CoVS4 (Cmmm)

CoVS4 was modelled from MnVS4 (Cmmm; itself made from MnO2 by substitution) by replacing Mn by Co.

How was it computed?
We optimised the atoms and lattice with plane-wave LDA in VASP, keeping the symmetry. We then ran r2SCAN (VASP) on the result. For comparison we relaxed it with the machine-learned potential MACE-MPA-0.

Computing times, on virtual CPUs of a shared server
Method | k-points | One run
LDA (VASP) | 6×6×11 | 71 s on 1 CPU
r2SCAN (VASP) | 6×6×11 | 4.2 min on 2 CPUs
MACE-MPA-0 | n/a | under 1 s on 1 CPU
One run is the wall time to compute the 6-atom cell from scratch, at fixed geometry with those k-points, plus any analysis of its bands, orbitals and charges, which differs between methods.

A machine-learned potential finds that this structure, once disturbed, distorts and gains at least 105 meV per atom. The density of states is a broadened average over interpolated bands, and can be 20% or more from the value at the Fermi level itself. The properties listed below are for a state with no moment on Co. The formation energy's elemental references include the S8 molecule.

Where are the atoms?
The crystal is orthorhombic, Cmmm (No. 65), with a = 7.417 Å, b = 7.559 Å, c = 3.284 Å. Its sites are S 4i (0, 0.292, 0), 4h (0.193, 0, 1/2); V 2c (0, 1/2, 1/2); Co 2a (0, 0, 0).

What does the calculation predict?
Property | LDA | MACE-MPA-0 | r2SCAN
Formation energy (eV/atom) | −0.685 | −0.442 | n/a
Volume per atom (Å³) | 15.34 | 16.03 | n/a
Density of states at E_F (states/eV per atom) | 0.64 | n/a | 0.57

It has no band gap in LDA, and the states at the Fermi level are mainly S p, Co d and V d.

What is known of its stability?
At 0 K, MACE-MPA-0 finds it unstable, with imaginary vibration in a supercell of 48 atoms (down to 112i cm⁻¹).